Relaxed structures: LaYRu4

One point defect at a time was put into LaYRu4: Y vacancy; Ru-on-Y antisite; Ru vacancy. The perfect cell has 24 atoms. Its lattice was held, and the atoms relaxed.

LaYRu4 (F-43m), relaxed in r2SCAN:
{"group": "F-43m", "cell": {"a": 7.599}, "sites": [["La", "4a", 0, 0, 0], ["Ru", "16e", 0.1247, 0.1247, 0.3753], ["Y", "4d", 0.25, 0.25, 0.75]]}

LaYRu4 (F-43m), relaxed in r2SCAN+SOC:
{"group": "F-43m", "cell": {"a": 7.601}, "sites": [["La", "4a", 0, 0, 0], ["Ru", "16e", 0.1247, 0.1247, 0.3753], ["Y", "4d", 0.25, 0.25, 0.75]]}

A neutral Y vacancy in LaYRu4 (F-43m), 24-atom cell, relaxed in r2SCAN:
{"group": "P-43m", "cell": {"a": 7.599}, "sites": [["La", "4e", 0.2976, 0.2976, 0.7024], ["Ru", "4e", 0.1251, 0.1251, 0.1251], ["Ru", "12i", 0.0977, 0.3607, 0.3607], ["Y", "3d", 0, 0, 0.5]]}

A neutral Y vacancy in LaYRu4 (F-43m), 24-atom cell, relaxed in PBEsol:
{"group": "P-43m", "cell": {"a": 7.535}, "sites": [["La", "4e", 0.2959, 0.2959, 0.7041], ["Ru", "4e", 0.1247, 0.1247, 0.1247], ["Ru", "12i", 0.0995, 0.3614, 0.3614], ["Y", "3d", 0, 0, 0.5]]}

A neutral Y vacancy in LaYRu4 (F-43m), 24-atom cell, relaxed in r2SCAN+SOC:
{"group": "P-43m", "cell": {"a": 7.601}, "sites": [["La", "4e", 0.2974, 0.2974, 0.7026], ["Ru", "4e", 0.1251, 0.1251, 0.1251], ["Ru", "12i", 0.098, 0.3608, 0.3608], ["Y", "3d", 0, 0, 0.5]]}

A neutral Ru-on-Y antisite in LaYRu4 (F-43m), 24-atom cell, relaxed in r2SCAN:
{"group": "P-43m", "cell": {"a": 7.599}, "sites": [["La", "4e", 0.2546, 0.2546, 0.7454], ["Ru", "1b", 0.5, 0.5, 0.5], ["Ru", "4e", 0.1257, 0.1257, 0.1257], ["Ru", "12i", 0.1377, 0.3817, 0.3817], ["Y", "3d", 0, 0, 0.5]]}

A neutral Ru-on-Y antisite in LaYRu4 (F-43m), 24-atom cell, relaxed in PBEsol:
{"group": "P-43m", "cell": {"a": 7.535}, "sites": [["La", "4e", 0.2538, 0.2538, 0.7462], ["Ru", "1b", 0.5, 0.5, 0.5], ["Ru", "4e", 0.126, 0.126, 0.126], ["Ru", "12i", 0.1376, 0.3815, 0.3815], ["Y", "3d", 0, 0, 0.5]]}

A neutral Ru-on-Y antisite in LaYRu4 (F-43m), 24-atom cell, relaxed in r2SCAN+SOC:
{"group": "P-43m", "cell": {"a": 7.601}, "sites": [["La", "4e", 0.2546, 0.2546, 0.7454], ["Ru", "1b", 0.5, 0.5, 0.5], ["Ru", "4e", 0.1257, 0.1257, 0.1257], ["Ru", "12i", 0.1377, 0.3817, 0.3817], ["Y", "3d", 0, 0, 0.5]]}

A neutral Ru vacancy in LaYRu4 (F-43m), 24-atom cell, relaxed in r2SCAN:
{"group": "R3m", "cell": {"a": 10.747, "c": 13.162}, "sites": [["La", "3a", 0, 0, 0.0091], ["La", "9b", 0.1749, 0.3498, 0.3324], ["Ru", "9b", 0.0805, 0.1609, 0.7968], ["Ru", "9b", 0.1652, 0.0826, 0.4514], ["Ru", "9b", 0.1716, 0.3432, 0.953], ["Ru", "18c", 0.0025, 0.2571, 0.1274], ["Y", "3a", 0, 0, 0.2502], ["Y", "9b", 0.1703, 0.3405, 0.5836]]}

A neutral Ru vacancy in LaYRu4 (F-43m), 24-atom cell, relaxed in PBEsol:
{"group": "R3m", "cell": {"a": 10.656, "c": 13.051}, "sites": [["La", "3a", 0, 0, 0.0076], ["La", "9b", 0.1737, 0.3473, 0.3321], ["Ru", "9b", 0.081, 0.162, 0.7964], ["Ru", "9b", 0.1642, 0.0821, 0.4528], ["Ru", "9b", 0.1703, 0.3407, 0.9551], ["Ru", "18c", 0.0014, 0.2558, 0.1265], ["Y", "3a", 0, 0, 0.25], ["Y", "9b", 0.1694, 0.3388, 0.5832]]}

A neutral Ru vacancy in LaYRu4 (F-43m), 24-atom cell, relaxed in r2SCAN+SOC:
{"group": "R3m", "cell": {"a": 10.75, "c": 13.166}, "sites": [["La", "3a", 0, 0, 0.0089], ["La", "9b", 0.1748, 0.3496, 0.3324], ["Ru", "9b", 0.0805, 0.1609, 0.7966], ["Ru", "9b", 0.1653, 0.0827, 0.4514], ["Ru", "9b", 0.1717, 0.3434, 0.9529], ["Ru", "18c", 0.0025, 0.2571, 0.1275], ["Y", "3a", 0, 0, 0.2503], ["Y", "9b", 0.1703, 0.3405, 0.5836]]}
